Relaxed structures: CdSe

In CdSe, every Cd atom was replaced by Mg, Zn or Hg. Each began in the structure of CdSe, and the atoms and the lattice relaxed within its symmetry.

HgSe (P63mc), relaxed in PBE (VASP):
{"group": "P6_3mc", "cell": {"a": 4.433, "c": 7.255}, "sites": [["Hg", "2b", "1/3", "2/3", 0.0001], ["Se", "2b", "1/3", "2/3", 0.3758]]}

HgSe (P63mc), relaxed in r2SCAN+rVV10 (VASP):
{"group": "P6_3mc", "cell": {"a": 4.355, "c": 7.132}, "sites": [["Hg", "2b", "1/3", "2/3", 0.0004], ["Se", "2b", "1/3", "2/3", 0.3755]]}

HgSe (P63mc), held on the lattice of CdSe, relaxed in PBE (VASP):
{"group": "P6_3mc", "cell": {"a": 4.387, "c": 7.16}, "sites": [["Hg", "2b", "1/3", "2/3", 0.9999], ["Se", "2b", "1/3", "2/3", 0.376]]}

HgSe (P63mc), held on the lattice of CdSe, relaxed in PBE+D3(BJ) (GPAW):
{"group": "P6_3mc", "cell": {"a": 4.313, "c": 7.052}, "sites": [["Hg", "2b", "1/3", "2/3", 0.0003], ["Se", "2b", "1/3", "2/3", 0.3756]]}
